Crystal record: K2AuBiI6 (Fm-3m)

This crystal was derived from K2AgBiI6 (Fm-3m) by replacing Ag by Au.

Structure relaxed by PBEsol in the program VASP. Also run on that structure: mBJ (VASP). Relaxed separately: the machine-learned potential PET-OMAD-S.

Computing times, on virtual CPUs of a shared server
Method | k-points | One run
PBEsol (VASP) | 4×4×4 | 3 min on 1 CPU
mBJ (VASP) | 4×4×4 | 20 min on 2 CPUs
PET-OMAD-S | n/a | under 1 s on 1 CPU
One run is the wall time to compute the 10-atom cell from scratch, at fixed geometry with those k-points, plus any analysis of its bands, orbitals and charges, which differs between methods.

A machine-learned potential finds that this structure, once disturbed, distorts and gains at least 83 meV per atom. Spin-orbit coupling is left out of the properties listed below, though the crystal holds Bi and I. The formation energy's elemental references include the I2 molecule.

{"space_group": "Fm-3m (No. 225)", "abc_angstrom": [11.842, 11.842, 11.842], "angles": [90, 90, 90], "sites": [["K", "8c", 0.25, 0.25, 0.25], ["Au", "4b", 0, 0, 0.5], ["I", "24e", 0, 0, 0.2571], ["Bi", "4a", 0, 0, 0]]}

Bi has 6 I at 3.04 Å; Au has 6 I at 2.88 Å.

Property | Method and value
Band gap (eV) | PBEsol gives 0.00, mBJ gives 0.13
Formation energy (eV/atom) | PBEsol gives −0.871, PET-OMAD-S gives −0.827
Volume per atom (Å³) | PBEsol gives 41.52, PET-OMAD-S gives 41.33

It has no band gap in PBEsol.

At 0 K, PET-OMAD-S finds it unstable, with imaginary vibration at the zone centre (down to 30i cm⁻¹).